Relaxed structures: SnPtS3Te

In SnPtS3Te, one S atom in 12 (site 2 of 3) was replaced by N, P or Br. All runs used one cell of 24 atoms, in which the atoms and the lattice relaxed.

SnPtS3Te (P3m1), relaxed in rev-vdW-DF2 (VASP):
{"group": "P3m1", "cell": {"a": 3.648, "c": 11.88}, "sites": [["Pt", "1c", "2/3", "1/3", 0.8825], ["S", "1a", 0, 0, 0.9832], ["S", "1b", "1/3", "2/3", 0.782], ["S", "1c", "2/3", "1/3", 0.2209], ["Sn", "1b", "1/3", "2/3", 0.3471], ["Te", "1a", 0, 0, 0.5342]]}

N substituting for S (site 2 of 3) in SnPtS3Te (P3m1), 1 in 12, relaxed in r2SCAN+rVV10 (VASP):
{"group": "P3m1", "cell": {"a": 7.298, "c": 11.523}, "sites": [["N", "1a", 0, 0, 0.8038], ["Pt", "1c", "2/3", "1/3", 0.8774], ["Pt", "3d", 0.1605, 0.3211, 0.8735], ["S", "1b", "1/3", "2/3", 0.9685], ["S", "1c", "2/3", "1/3", 0.2329], ["S", "3d", 0.1695, 0.339, 0.2295], ["S", "3d", 0.3296, 0.1648, 0.9775], ["S", "3d", 0.5023, 0.0045, 0.7737], ["Sn", "1a", 0, 0, 0.3496], ["Sn", "3d", 0.0001, 0.5, 0.3598], ["Te", "1b", "1/3", "2/3", 0.5321], ["Te", "3d", 0.3219, 0.1609, 0.5312]]}

N substituting for S (site 2 of 3) in SnPtS3Te (P3m1), 1 in 12, relaxed in rev-vdW-DF2 (VASP):
{"group": "P3m1", "cell": {"a": 7.298, "c": 11.337}, "sites": [["N", "1a", 0, 0, 0.7984], ["Pt", "1c", "2/3", "1/3", 0.8757], ["Pt", "3d", 0.1603, 0.3207, 0.8698], ["S", "1b", "1/3", "2/3", 0.9661], ["S", "1c", "2/3", "1/3", 0.2292], ["S", "3d", 0.1756, 0.3513, 0.2225], ["S", "3d", 0.3285, 0.1642, 0.9779], ["S", "3d", 0.5028, 0.0055, 0.7672], ["Sn", "1a", 0, 0, 0.3314], ["Sn", "3d", 0.5005, 0.001, 0.3631], ["Te", "1b", "1/3", "2/3", 0.5516], ["Te", "3d", 0.2943, 0.1471, 0.5486]]}

P substituting for S (site 2 of 3) in SnPtS3Te (P3m1), 1 in 12, relaxed in r2SCAN+rVV10 (VASP):
{"group": "P3m1", "cell": {"a": 7.4, "c": 11.339}, "sites": [["P", "1a", 0, 0, 0.7751], ["Pt", "1c", "2/3", "1/3", 0.8751], ["Pt", "3d", 0.1661, 0.3322, 0.874], ["S", "1b", "1/3", "2/3", 0.9893], ["S", "1c", "2/3", "1/3", 0.2292], ["S", "3d", 0.002, 0.501, 0.7758], ["S", "3d", 0.1649, 0.3299, 0.2317], ["S", "3d", 0.3295, 0.1648, 0.9749], ["Sn", "1a", 0, 0, 0.3623], ["Sn", "3d", 0.5001, 0.0003, 0.3571], ["Te", "1b", "1/3", "2/3", 0.5294], ["Te", "3d", 0.3367, 0.1684, 0.533]]}

P substituting for S (site 2 of 3) in SnPtS3Te (P3m1), 1 in 12, relaxed in rev-vdW-DF2 (VASP):
{"group": "P3m1", "cell": {"a": 7.405, "c": 11.202}, "sites": [["P", "1a", 0, 0, 0.769], ["Pt", "1c", "2/3", "1/3", 0.8731], ["Pt", "3d", 0.1663, 0.3326, 0.8718], ["S", "1b", "1/3", "2/3", 0.9888], ["S", "1c", "2/3", "1/3", 0.2231], ["S", "3d", 0.0019, 0.5009, 0.7712], ["S", "3d", 0.1639, 0.3278, 0.2271], ["S", "3d", 0.3302, 0.1651, 0.9753], ["Sn", "1a", 0, 0, 0.3621], ["Sn", "3d", 0.5003, 0.0006, 0.3554], ["Te", "1b", "1/3", "2/3", 0.5408], ["Te", "3d", 0.3353, 0.1677, 0.5468]]}

Br substituting for S (site 2 of 3) in SnPtS3Te (P3m1), 1 in 12, relaxed in r2SCAN+rVV10 (VASP):
{"group": "P3m1", "cell": {"a": 7.407, "c": 11.809}, "sites": [["Br", "1a", 0, 0, 0.764], ["Pt", "1c", "2/3", "1/3", 0.8838], ["Pt", "3d", 0.1728, 0.3456, 0.8879], ["S", "1b", "1/3", "2/3", 0.9913], ["S", "1c", "2/3", "1/3", 0.2275], ["S", "3d", 0.0033, 0.5016, 0.7878], ["S", "3d", 0.166, 0.3319, 0.2284], ["S", "3d", 0.3346, 0.1673, 0.9826], ["Sn", "1a", 0, 0, 0.3553], ["Sn", "3d", 0.0003, 0.5002, 0.35], ["Te", "1b", "1/3", "2/3", 0.516], ["Te", "3d", 0.3392, 0.1696, 0.5172]]}

Br substituting for S (site 2 of 3) in SnPtS3Te (P3m1), 1 in 12, relaxed in rev-vdW-DF2 (VASP):
{"group": "P3m1", "cell": {"a": 7.332, "c": 11.89}, "sites": [["Br", "1a", 0, 0, 0.7557], ["Pt", "1c", "2/3", "1/3", 0.8832], ["Pt", "3d", 0.1711, 0.3422, 0.8879], ["S", "1b", "1/3", "2/3", 0.9912], ["S", "1c", "2/3", "1/3", 0.2156], ["S", "3d", 0.0038, 0.5019, 0.7856], ["S", "3d", 0.1605, 0.321, 0.2187], ["S", "3d", 0.334, 0.167, 0.9841], ["Sn", "1a", 0, 0, 0.3595], ["Sn", "3d", 0.0037, 0.5018, 0.3382], ["Te", "1b", "1/3", "2/3", 0.5253], ["Te", "3d", 0.3745, 0.1873, 0.5421]]}
